Ta3Mo13 (Pm-3m)

This crystal was derived from Nb3Mo13 (Pm-3m) by replacing Nb by Ta.

Method
Structure relaxed by r2SCAN in a DFT program. Relaxed separately: the hybrid HSE06, the machine-learned potential MACE-MPA-0 and the hybrid HISS.

Computing times, on virtual CPUs of a shared Intel Xeon server
Method | k-points | One run
r2SCAN | 5×5×5 | 72 s on 1 CPU
r2SCAN+D3(BJ)-ATM | 5×5×5 | 47 s on 1 CPU
HSE06 | 5×5×5 | 95 s on 8 CPUs
HISS | 5×5×5 | 80 s on 8 CPUs
MACE-MPA-0 | n/a | 1 s on 1 CPU
One run is the wall time to compute the 16-atom cell from scratch, at fixed geometry with those k-points, plus any analysis of its bands, orbitals and charges, which differs between methods.

HSE06 tends to make a metal's bands too wide and its moments too large, so a GGA is often nearer to measurement. HISS tends to make a metal's bands too wide and its moments too large, so a GGA is often nearer to measurement. HISS is a doubly range-separated hybrid on PBE, with exact exchange only at middle range. The density of states is a broadened average over interpolated bands, and can be 20% or more from the value at the Fermi level itself.

Structure
{"space_group": "Pm-3m (No. 221)", "abc_angstrom": [6.347, 6.347, 6.347], "angles": [90, 90, 90], "sites": [["Ta", "3c", 0, 0.5, 0.5], ["Mo", "1a", 0, 0, 0], ["Mo", "1b", 0.5, 0.5, 0.5], ["Mo", "3d", 0, 0, 0.5], ["Mo", "8g", 0.2485, 0.2485, 0.2485]]}

Properties
Property | r2SCAN | HSE06 | MACE-MPA-0 | HISS
Formation energy (eV/atom) | −0.099 | −0.102 | −0.090 | n/a
Volume per atom (Å³) | 15.98 | 15.79 | 16.12 | 15.72
Bulk modulus (GPa) | 261 | n/a | 308 | n/a
Density of states within 0.4 eV of E_F (states/eV per atom) | 0.44 | 0.36 | n/a | 0.34
Shear modulus (GPa) | 119 | n/a | 106 | n/a
Debye temperature from elasticity (K) | 422 | n/a | 402 | n/a

It has no band gap in r2SCAN, and the states at the Fermi level are mainly Mo d. It has none in HSE06 or HISS either. With 7×7×7 k-points in place of 5×5×5, r2SCAN gives a density of states within 0.4 eV of E_F of 0.48 states/eV per atom.

Experiment
A sample of this composition has been made, with a cell that fits Im-3m (Van Torne, 1965).

Stability
At 0 K, PBEsol in a DFT program finds no imaginary vibration at the zone centre.